Relaxed structures: Ti2ReMoS8

In Ti2ReMoS8, every Re atom was replaced by V, Nb or Sn. Each began in the structure of Ti2ReMoS8, and the atoms and the lattice relaxed within its symmetry.

Ti2ReMoS8 (P3m1), spin-polarized, unstable to distortion according to a learned potential, relaxed in PBE+D3(BJ) (GPAW):
{"group": "P3m1", "cell": {"a": 3.235, "c": 23.412}, "sites": [["Mo", "1b", "1/3", "2/3", 0.3766], ["Re", "1c", "2/3", "1/3", 0.627], ["S", "1b", "1/3", "2/3", 0.059], ["S", "1b", "1/3", "2/3", 0.1891], ["S", "1b", "1/3", "2/3", 0.5636], ["S", "1b", "1/3", "2/3", 0.6912], ["S", "1c", "2/3", "1/3", 0.3107], ["S", "1c", "2/3", "1/3", 0.4421], ["S", "1c", "2/3", "1/3", 0.807], ["S", "1c", "2/3", "1/3", 0.9369], ["Ti", "1b", "1/3", "2/3", 0.8729], ["Ti", "1c", "2/3", "1/3", 0.1237]]}
